Relaxed structures: TaMoCuAl5

In TaMoCuAl5, one Al atom in 20 (next to 6 Al, 2 Cu, 2 Mo and 2 Ta) was replaced by Ga, Ge or Sn. All runs used one cell of 32 atoms, in which the atoms and the lattice relaxed.

TaMoCuAl5 (P4/mmm), relaxed in PBEsol (VASP):
{"group": "P4/mmm", "cell": {"a": 3.781, "c": 8.347}, "sites": [["Al", "1c", 0.5, 0.5, 0], ["Al", "4i", 0, 0.5, 0.2651], ["Cu", "1b", 0, 0, 0.5], ["Mo", "1d", 0.5, 0.5, 0.5], ["Ta", "1a", 0, 0, 0]]}

Ga substituting for Al (next to 6 Al, 2 Cu, 2 Mo and 2 Ta) in TaMoCuAl5 (P4/mmm), 1 in 20, relaxed in PBEsol (VASP):
32
Lattice="0 7.5648 0 -7.5486 0 0 3.7743 3.7824 8.3485" pbc="T T T"
Ta -3.774 3.784 0.002
Al -5.666 5.674 0.002
Al -1.883 5.674 0.002
Ta -3.774 7.564 0.002
Al -3.774 1.891 2.211
Ga 0 1.891 2.19
Al -5.672 3.777 2.212
Al -1.876 3.777 2.212
Al -3.774 5.674 2.213
Al 0 5.674 2.208
Al -5.672 7.571 2.212
Al -1.876 7.571 2.212
Mo -1.875 1.891 4.165
Mo 1.875 1.891 4.165
Cu -3.774 3.774 4.182
Cu 0 3.798 4.237
Mo -5.66 5.674 4.167
Mo -1.889 5.674 4.167
Cu 0 7.549 4.237
Cu -3.774 7.573 4.182
Al -1.891 3.778 6.131
Al 1.891 3.778 6.131
Al -3.774 5.674 6.128
Al 0 5.674 6.139
Al -1.891 7.569 6.131
Al 1.891 7.569 6.131
Al -3.774 9.456 6.13
Al 0 9.456 6.142
Ta -3.774 3.783 8.341
Al -1.883 5.674 8.325
Al 1.883 5.674 8.325
Ta -3.774 7.564 8.341

Ge substituting for Al (next to 6 Al, 2 Cu, 2 Mo and 2 Ta) in TaMoCuAl5 (P4/mmm), 1 in 20, relaxed in PBEsol (VASP):
32
Lattice="0 7.582 0 -7.5401 0 0 3.7701 3.791 8.3239" pbc="T T T"
Ta 0 0.018 0.006
Ta -3.77 3.798 0.005
Ta 0 3.773 0.006
Ta -3.77 7.575 0.005
Ge 0 1.895 2.149
Al -3.77 1.895 2.195
Al -5.655 3.795 2.197
Al -1.885 3.795 2.197
Al -3.77 5.686 2.198
Al 0 5.686 2.196
Al -5.655 7.578 2.197
Al -1.885 7.578 2.197
Mo -1.827 1.895 4.126
Mo 1.827 1.895 4.126
Cu -3.77 3.761 4.189
Mo -5.647 5.686 4.15
Mo -1.893 5.686 4.15
Cu -3.77 7.612 4.189
Cu 0 3.84 4.304
Cu 0 7.533 4.304
Al -1.895 3.78 6.115
Al 1.895 3.78 6.115
Al -3.77 5.686 6.111
Al 0 5.686 6.135
Al -1.895 7.593 6.115
Al 1.895 7.593 6.115
Al -3.77 9.477 6.106
Al 0 9.477 6.149
Al -1.863 5.686 8.246
Al 1.863 5.686 8.246
Al -1.9 9.477 8.32
Al 1.9 9.477 8.32

Sn substituting for Al (next to 6 Al, 2 Cu, 2 Mo and 2 Ta) in TaMoCuAl5 (P4/mmm), 1 in 20, relaxed in PBEsol (VASP):
32
Lattice="0 7.598 0 -7.5934 0 0 3.7967 3.799 8.3683" pbc="T T T"
Ta -3.797 3.807 0.001
Ta -3.797 7.59 0.001
Al -3.797 1.899 2.196
Sn 0 1.9 2.175
Al -5.643 3.839 2.212
Al -1.951 3.839 2.212
Al -3.797 5.698 2.211
Al 0 5.698 2.214
Al -5.643 7.558 2.212
Al -1.951 7.558 2.212
Mo -5.681 1.9 4.182
Mo -1.913 1.9 4.182
Cu -3.797 3.802 4.235
Mo -5.692 5.698 4.175
Mo -1.902 5.698 4.175
Cu -3.797 7.595 4.235
Cu 0 3.825 4.345
Cu 0 7.572 4.345
Al -1.909 3.787 6.149
Al 1.909 3.787 6.149
Al -3.797 5.698 6.14
Al -1.909 7.61 6.149
Al 1.909 7.61 6.149
Al 0 5.698 6.154
Al -3.797 9.497 6.158
Al 0 9.497 6.171
Al -1.873 5.698 8.244
Al 1.873 5.698 8.244
Ta -3.797 3.792 8.351
Ta -3.797 7.605 8.351
Al -1.903 9.497 8.351
Al 1.903 9.497 8.351
